Orthorhombic V3IrRh from first principles

V3IrRh was derived from V3Rh2 (I4/mmm) by replacing 50% of the Rh by Ir in an ordered pattern.

Method
r2SCAN: meta-GGA DFT (VASP), gave the structure
PBEsol: plane-wave DFT (Quantum ESPRESSO), relaxed for itself
MACE-MPA-0: machine-learned potential, relaxed for itself

Computing times, on virtual CPUs of a shared Intel Xeon server
Method | k-points | One run
r2SCAN (VASP) | 8×7×7 | not given
r2SCAN (GPAW) | 8×7×7 | 17 min on 8 CPUs
PBEsol (Quantum ESPRESSO) | 8×7×7 | not given
MS-PBEl (VASP) | 8×7×7 | not given
MACE-MPA-0 | n/a | under 1 s on 1 CPU
One run is the wall time to compute the 10-atom cell from scratch, at fixed geometry with those k-points, plus any analysis of its bands, orbitals and charges, which differs between methods.

The density of states is a broadened average over interpolated bands, and can be 20% or more from the value at the Fermi level itself.

Structure
data_V3IrRh
_symmetry_space_group_name_H-M 'Cmmm'
_symmetry_Int_Tables_number 65
_cell_length_a 4.158
_cell_length_b 15.756
_cell_length_c 4.152
_cell_angle_alpha 90
_cell_angle_beta 90
_cell_angle_gamma 90
loop_
_atom_site_label
_atom_site_fract_x
_atom_site_fract_y
_atom_site_fract_z
V1 0 0 0
V2 0 0.5 0.5
V3 0 0.4054 0
V4 0 0.0951 0.5
Ir1 0 0.1856 0
Rh1 0 0.3136 0.5

Properties
Method | Formation energy (eV/atom) | Volume per atom (Å³) | Bulk modulus (GPa) | Density of states within 0.4 eV of E_F (states/eV per atom)
r2SCAN | −0.329 | 13.60 | n/a | 0.97
PBEsol | −0.277 | 13.27 | n/a | 0.99
MACE-MPA-0 | −0.301 | 13.63 | 196 | n/a

It has no band gap in r2SCAN, and the states at the Fermi level are mainly V d and Rh d.

Stability
At 0 K, MACE-MPA-0 finds no imaginary vibration in a supercell of 40 atoms. Its r2SCAN energy of mixing from V3Rh2 and V3Ir2 in the I4/mmm structure is −6 meV/atom.